Orthorhombic PtFeRu2O6 from first principles

The starting structure is that of Pt3ZnO6 (Cmmm), with Zn replaced by Fe, and the Pt on one of its sites replaced by Ru.

Method
VASP relaxed the atoms and the lattice in PBE+U, with PBE PAW potentials (O, Fe_pv, Ru_pv, Pt), a 520 eV cutoff, Gaussian smearing of 0.05 eV, U = 5.3 eV on Fe d and 4×4×4 k-points along the computed cell's own vectors. r2SCAN was run once at that geometry, with no U, from the same starting spins. The spins are collinear and spin–orbit coupling is left out, so no moment has an orbital part. An atom's moment is the part within a sphere round it, so the atoms' moments needn't add up to the cell's. In a test, such moments on V to Ni lay typically 0.2 to 0.4 μB from measured ordered moments. In a test, a search of spin orders like the one below ended with antiparallel spins for three in four known antiferromagnets, and with parallel ones for seven in eight ferromagnets.

Computing times, on virtual CPUs of a shared server
Method | k-points | Work | Runs | Total CPU time
PBE+U (VASP) | 4×4×4 | 1 cell of 20 atoms, relaxed | 28 | 8.4 h
r2SCAN (VASP) | 4×4×4 | 1 cell of 20 atoms, fixed geometry | 1 | 57 min
A total includes any relaxation, mostly from another method's geometry, and further runs for band edges, spin states, other properties or references, whose cells and meshes can differ.

In a metal, r2SCAN tends to overstate moments. The PBE+U formation energy is against the pure elements, each relaxed by the same method but with no U on Fe. It includes the fitted corrections of Wang et al. (2021) that the Materials Project uses: −0.687 eV for each O and −2.256 eV for each Fe. In a test on known compounds, such values lay typically 0.05 eV per atom from measured enthalpies, and over 0.18 in one case of ten. It doesn't show whether the crystal is stable against other compounds.

Results
Net spin moment of the 20-atom cell: PBE+U gives 0.00 μB, r2SCAN gives 0.05 μB
Formation energy: PBE+U gives −1.274 eV/atom
Volume: PBE+U gives 11.56 Å³ per atom

In PBE+U the state given has antiparallel spins that cancel, and no gap or one of under 0.1 eV. Its spins started with sizes of 5 μB on Fe and 2 μB on Ru. The cell was doubled to hold this order. The crystal was first relaxed from a start with parallel spins, and two other patterns of signs were then tried at that geometry. The lower lay 14 meV per atom of Fe or Ru below the first state, so it was relaxed in its turn and is the one given. The first had parallel spins, with a net moment of 15.16 μB for this cell. An order that wasn't tried may lie lower. The relaxation kept the symmetry of the atoms and their starting spins. Any distortions of under 0.02 Å were then averaged out.

Structure
The crystal is orthorhombic (Cmmm). Its 20-atom cell in POSCAR format:
PtFeRu2O6
1.0
3.6446 -5.0456 0
3.6446 5.0456 0
0 0 6.2858
O Fe Ru Pt
12 2 4 2
Direct
0.0565 0.3289 0
0.9435 0.6711 0
0.3289 0.0565 0
0.6711 0.9435 0
0.6532 0.3468 0.25
0.3468 0.6532 0.25
0.0565 0.3289 0.5
0.9435 0.6711 0.5
0.3289 0.0565 0.5
0.6711 0.9435 0.5
0.6532 0.3468 0.75
0.3468 0.6532 0.75
0.5 0.5 0
0.5 0.5 0.5
0.5 0 0.25
0 0.5 0.25
0.5 0 0.75
0 0.5 0.75
0 0 0
0 0 0.5

Spin moments in μB, in the same order of atoms:
PBE+U: 0.01 0.01 0.01 0.01 0.00 0.00 −0.01 −0.01 −0.01 −0.01 0.00 0.00 3.75 −3.75 1.10 −1.11 −1.11 1.10 0.01 −0.01
r2SCAN: −0.02 −0.02 −0.02 −0.02 0.00 0.00 0.02 0.02 0.02 0.02 0.00 0.00 −3.67 3.67 −1.37 1.38 1.38 −1.37 0.01 0.03